Crystal record: ZrAuZn2 (Fm-3m)

ZrAuZn2 was derived from TiAuZn2 (Fm-3m) by replacing Ti by Zr.

How was it computed?
The geometry is from r2SCAN (our DFT code, 500 eV cutoff) under symmetry constraints. Values from the hybrid HSE06 (our DFT code) follow a separate relaxation.

Computing times, on virtual CPUs of a shared AMD EPYC server
Method | k-points | One run
r2SCAN (our DFT code) | 10×10×10 | 25 s on 1 CPU
SCAN+rVV10 (VASP) | 10×10×10 | not given
rSCAN (GPAW) | 10×10×10 | not given
HSE06 (our DFT code) | 8×8×8 | 44 s on 4 CPUs
HSEsol+SOC (our DFT code) | 8×8×8 | 1.8 min on 12 CPUs
RPA@r2SCAN (VASP) | n/a | not given
One run is the wall time to compute the 4-atom cell from scratch, at fixed geometry with those k-points, plus any analysis of its bands, orbitals and charges, which differs between methods. The RPA's time for a cell covers about twenty starts of its program, on the primitive cell and several k-meshes, which count as one run.

The plasma energy is the unscreened one, from the bands' slopes on the Fermi surface, which was sampled on a fine grid of its own, and not on the k-mesh. It is not the plasmon's energy, which is shifted by transitions between bands. Among metals that have been measured, Drude fits to optical data mostly come within 10% of such values for simple and noble metals. They are up to about 40% lower for transition metals and their compounds, and lower still for strongly correlated ones. Spin-orbit coupling can matter with Au: in tests on metals with 5d elements, it lowered the plasma energy by 5% typically and 17% at most. The resistivity is only the part that phonons cause in a perfect, ordered crystal, by the Boltzmann equation with harmonic phonons and no thermal expansion. ABINIT's is scaled to our DFT code's PBEsol plasma energy. In tests, half of 74 compounds measured 1.1 to 2 times r2SCAN's value, or 1.2 to 2.1 times PBEsol's, in part from their defects. A quarter measured more, carbides often several times as much, and a few about a third less than was computed. Spin-orbit coupling is left out, and can matter with Au: in tests with Ta, W, Re, Ir and Pt, leaving it out put the resistivity 4 to 36% low. HSE06 tends to make a metal's bands too wide and its moments too large, so a GGA is often nearer to measurement.

Where are the atoms?
{"space_group": "Fm-3m (No. 225)", "abc_angstrom": [6.406, 6.406, 6.406], "angles": [90, 90, 90], "sites": [["Zr", "4a", 0, 0, 0], ["Zn", "8c", 0.25, 0.25, 0.25], ["Au", "4b", 0, 0, 0.5]]}

What does the calculation predict?
Property | Method and value
Formation energy (eV/atom) | r2SCAN gives −0.323, HSE06 gives −0.308
Volume per atom (Å³) | r2SCAN gives 16.43, HSE06 gives 16.65
Resistivity from phonons at 300 K (mean over directions), in μΩ cm | r2SCAN gives 60.2
Drude plasma energy (mean over directions), in eV | r2SCAN gives 4.61

It has no band gap in r2SCAN, and the states at the Fermi level are mainly Zr d. It has none in HSE06 or HSEsol+SOC either.

What is known of its stability?
At 0 K, r2SCAN finds no imaginary vibration in a supercell of 256 atoms, though the machine-learned potential MACE-MPA-0 finds it unstable, with imaginary vibration in a supercell of 32 atoms (down to 30i cm⁻¹). The RPA's numerical error is about 5 meV per atom in a crystal with a clear gap and 15 in one without, or at times three times that, so it doesn't resolve smaller differences. In RPA@r2SCAN (VASP), at the r2SCAN geometry, this crystal's formation energy from the elements is −0.312 eV/atom.